Relaxed structures: TaMnRuGa

One point defect at a time was put into TaMnRuGa: Mn vacancy; Mn-on-Ru antisite; Ru-on-Ta antisite. The perfect cell has 32 atoms. Its lattice was held, and the atoms relaxed.

A neutral Mn vacancy in TaMnRuGa (F-43m), 32-atom cell, spin-polarized, relaxed in PBEsol:
{"group": "F-43m", "cell": {"a": 12.071}, "sites": [["Ga", "16e", 0.1231, 0.1231, 0.3769], ["Ga", "16e", 0.1275, 0.1275, 0.8725], ["Mn", "4c", 0.25, 0.25, 0.25], ["Mn", "24f", 0, 0, 0.2506], ["Ru", "4a", 0, 0, 0], ["Ru", "4b", 0, 0, 0.5], ["Ru", "24g", 0.0035, 0.25, 0.25], ["Ta", "16e", 0.1225, 0.1225, 0.1225], ["Ta", "16e", 0.1268, 0.1268, 0.6268]]}

A neutral Mn vacancy in TaMnRuGa (F-43m), 32-atom cell, spin-polarized, relaxed in r2SCAN (doubtful):
{"group": "F-43m", "cell": {"a": 12.142}, "sites": [["Ga", "16e", 0.1224, 0.1224, 0.3776], ["Ga", "16e", 0.1283, 0.1283, 0.8717], ["Mn", "4c", 0.25, 0.25, 0.25], ["Mn", "24f", 0, 0, 0.2506], ["Ru", "4a", 0, 0, 0], ["Ru", "4b", 0, 0, 0.5], ["Ru", "24g", 0.0031, 0.25, 0.25], ["Ta", "16e", 0.1218, 0.1218, 0.1218], ["Ta", "16e", 0.1281, 0.1281, 0.6281]]}

A neutral Mn-on-Ru antisite in TaMnRuGa (F-43m), 32-atom cell, spin-polarized, relaxed in PBEsol:
{"group": "F-43m", "cell": {"a": 12.071}, "sites": [["Ga", "16e", 0.1234, 0.1234, 0.8766], ["Ga", "16e", 0.1243, 0.1243, 0.3757], ["Mn", "4a", 0, 0, 0], ["Mn", "4c", 0.25, 0.25, 0.25], ["Mn", "4d", 0.25, 0.25, 0.75], ["Mn", "24f", 0, 0, 0.2486], ["Ru", "4b", 0, 0, 0.5], ["Ru", "24g", 0.0003, 0.25, 0.25], ["Ta", "16e", 0.1229, 0.1229, 0.1229], ["Ta", "16e", 0.1252, 0.1252, 0.6252]]}

A neutral Mn-on-Ru antisite in TaMnRuGa (F-43m), 32-atom cell, spin-polarized, relaxed in r2SCAN:
{"group": "F-43m", "cell": {"a": 12.142}, "sites": [["Ga", "16e", 0.1227, 0.1227, 0.3773], ["Ga", "16e", 0.125, 0.125, 0.875], ["Mn", "4a", 0, 0, 0], ["Mn", "4c", 0.25, 0.25, 0.25], ["Mn", "4d", 0.25, 0.25, 0.75], ["Mn", "24f", 0, 0, 0.2486], ["Ru", "4b", 0, 0, 0.5], ["Ru", "24g", 0.0016, 0.25, 0.25], ["Ta", "16e", 0.1215, 0.1215, 0.1215], ["Ta", "16e", 0.1262, 0.1262, 0.6262]]}

A neutral Ru-on-Ta antisite in TaMnRuGa (F-43m), 32-atom cell, spin-polarized, relaxed in PBEsol:
{"group": "F-43m", "cell": {"a": 12.071}, "sites": [["Ga", "4c", 0.25, 0.25, 0.25], ["Ga", "4d", 0.25, 0.25, 0.75], ["Ga", "24f", 0, 0, 0.2512], ["Mn", "16e", 0.1224, 0.1224, 0.1224], ["Mn", "16e", 0.1251, 0.1251, 0.6251], ["Ru", "4a", 0, 0, 0], ["Ru", "16e", 0.1239, 0.1239, 0.8761], ["Ru", "16e", 0.1254, 0.1254, 0.3746], ["Ta", "4b", 0, 0, 0.5], ["Ta", "24g", 0.0015, 0.25, 0.75]]}

A neutral Ru-on-Ta antisite in TaMnRuGa (F-43m), 32-atom cell, spin-polarized, relaxed in r2SCAN (doubtful):
{"group": "F-43m", "cell": {"a": 12.142}, "sites": [["Ga", "4c", 0.25, 0.25, 0.25], ["Ga", "4d", 0.25, 0.25, 0.75], ["Ga", "24f", 0, 0, 0.2556], ["Mn", "16e", 0.1223, 0.1223, 0.1223], ["Mn", "16e", 0.1253, 0.1253, 0.6253], ["Ru", "4a", 0, 0, 0], ["Ru", "16e", 0.1236, 0.1236, 0.8764], ["Ru", "16e", 0.1264, 0.1264, 0.3736], ["Ta", "4b", 0, 0, 0.5], ["Ta", "24g", 0.0062, 0.25, 0.75]]}
